Relaxed structures: LuOBiS2

Sheets with different numbers of (001) layers were taken from layered LuOBiS2, stacked as in the bulk. Indices refer to the conventional cell of the ordered crystal (P4/nmm). Each sheet stands free in vacuum, and its atoms and in-plane lattice relaxed.

LuOBiS2 (P4/nmm), relaxed in r2SCAN+D3(BJ):
{"group": "P4/nmm", "origin": 2, "cell": {"a": 3.855, "c": 13.93}, "sites": [["Bi", "2c", 0.25, 0.25, 0.8612], ["Lu", "2c", 0.25, 0.25, 0.4229], ["O", "2b", 0.25, 0.75, 0.5], ["S", "2c", 0.25, 0.25, 0.1053], ["S", "2c", 0.25, 0.25, 0.6809]]}

LuOBiS2 (P4/nmm), relaxed in PBE+D3(BJ):
{"group": "P4/nmm", "origin": 2, "cell": {"a": 3.857, "c": 13.894}, "sites": [["Bi", "2c", 0.25, 0.25, 0.8631], ["Lu", "2c", 0.25, 0.25, 0.4216], ["O", "2b", 0.25, 0.75, 0.5], ["S", "2c", 0.25, 0.25, 0.1018], ["S", "2c", 0.25, 0.25, 0.6813]]}

A sheet of LuOBiS2 (P4/nmm), 1 layer, relaxed in r2SCAN+D3(BJ):
10
Lattice="3.848 0 0 0 3.848 0 0 0 24.0482" pbc="T T F"
S 0 1.924 6.521
Bi 1.924 0 7.002
S 1.924 0 9.505
Lu 0 1.924 10.946
O 0 0 12.024
O 1.924 1.924 12.024
Lu 1.924 0 13.102
S 0 1.924 14.543
Bi 0 1.924 17.047
S 1.924 0 17.527

A sheet of LuOBiS2 (P4/nmm), 1 layer, relaxed in PBE+D3(BJ):
10
Lattice="3.8471 0 0 0 3.8471 0 0 0 24.0482" pbc="T T F"
S 0 1.924 6.451
Bi 1.924 0 6.986
S 1.924 0 9.503
Lu 0 1.924 10.93
O 0 0 12.024
O 1.924 1.924 12.024
Lu 1.924 0 13.118
S 0 1.924 14.546
Bi 0 1.924 17.062
S 1.924 0 17.597

A sheet of LuOBiS2 (P4/nmm), 2 layers, relaxed in r2SCAN+D3(BJ):
20
Lattice="3.8514 0 0 0 3.8514 0 0 0 37.9316" pbc="T T F"
S 0 1.926 6.498
Bi 1.926 0 6.973
S 1.926 0 9.476
Lu 0 1.926 10.916
O 0 0 11.992
O 1.926 1.926 11.992
Lu 1.926 0 13.068
S 0 1.926 14.515
Bi 0 1.926 17.028
S 1.926 0 17.5
S 0 1.926 20.431
Bi 1.926 0 20.903
S 1.926 0 23.417
Lu 0 1.926 24.864
O 0 0 25.939
O 1.926 1.926 25.939
Lu 1.926 0 27.016
S 0 1.926 28.456
Bi 0 1.926 30.959
S 1.926 0 31.433

A sheet of LuOBiS2 (P4/nmm), 2 layers, relaxed in PBE+D3(BJ):
20
Lattice="3.8517 0 0 0 3.8517 0 0 0 37.9316" pbc="T T F"
S 0 1.926 6.444
Bi 1.926 0 6.972
S 1.926 0 9.487
Lu 0 1.926 10.914
O 0 0 12.006
O 1.926 1.926 12.006
Lu 1.926 0 13.098
S 0 1.926 14.53
Bi 0 1.926 17.056
S 1.926 0 17.554
S 0 1.926 20.377
Bi 1.926 0 20.875
S 1.926 0 23.401
Lu 0 1.926 24.834
O 0 0 25.926
O 1.926 1.926 25.926
Lu 1.926 0 27.018
S 0 1.926 28.444
Bi 0 1.926 30.96
S 1.926 0 31.488
